Relaxed structures: Hf2Rh3

Superlattices of Hf2Rh3 and Hf2Ir3 were built with (110) interfaces. Each has n planes of Rh and then n of Ir, and n was varied. Each stands free: its atoms and lattice relaxed, so the two kinds of layer share one in-plane lattice. The two pure crystals are given unstrained, in the same structure.

Hf2Rh3 (I4/mmm), relaxed in r2SCAN (VASP):
{"group": "I4/mmm", "cell": {"a": 3.285, "c": 15.308}, "sites": [["Hf", "4e", 0, 0, 0.3911], ["Rh", "2a", 0, 0, 0], ["Rh", "4e", 0, 0, 0.1915]]}

Hf4Ir3Rh3 (Cmmm), 1 + 1 superlattice, unstable to distortion according to a learned potential, relaxed in PBEsol (VASP):
{"group": "Cmmm", "cell": {"a": 4.657, "b": 15.106, "c": 4.661}, "sites": [["Hf", "4i", 0, 0.3919, 0], ["Hf", "4j", 0, 0.1087, 0.5], ["Ir", "2a", 0, 0, 0], ["Ir", "4i", 0, 0.1935, 0], ["Rh", "2c", 0, 0.5, 0.5], ["Rh", "4j", 0, 0.3083, 0.5]]}

Hf4Ir3Rh3 (Cmme), 2 + 2 superlattice, unstable to distortion according to a learned potential, relaxed in PBEsol (VASP):
{"group": "Cmme", "cell": {"a": 4.66, "b": 15.102, "c": 9.318}, "sites": [["Hf", "8m", 0, 0.1405, 0.6244], ["Hf", "8m", 0, 0.1423, 0.1258], ["Ir", "4g", 0, 0.25, 0.8734], ["Ir", "8m", 0, 0.0577, 0.8751], ["Rh", "4g", 0, 0.25, 0.3763], ["Rh", "8m", 0, 0.0575, 0.3753]]}

Hf2Ir3 (I4/mmm), unstable to distortion according to a learned potential, relaxed in PBEsol (VASP):
{"group": "I4/mmm", "cell": {"a": 3.315, "c": 15.099}, "sites": [["Hf", "4e", 0, 0, 0.3925], ["Ir", "2a", 0, 0, 0], ["Ir", "4e", 0, 0, 0.1921]]}
